Relaxed structures: WMo2N3

In WMo2N3, every Mo atom was replaced by Cr, Ru or Ta. Each began in the structure of WMo2N3, and the atoms and the lattice relaxed within its symmetry.

WTa2N3 (P-6m2), held on the lattice of WMo2N3, relaxed in PBEsol (VASP):
{"group": "P-6m2", "cell": {"a": 2.848, "c": 8.538}, "sites": [["N", "1f", "2/3", "1/3", 0.5], ["N", "2i", "2/3", "1/3", 0.1637], ["Ta", "2g", 0, 0, 0.3322], ["W", "1a", 0, 0, 0]]}
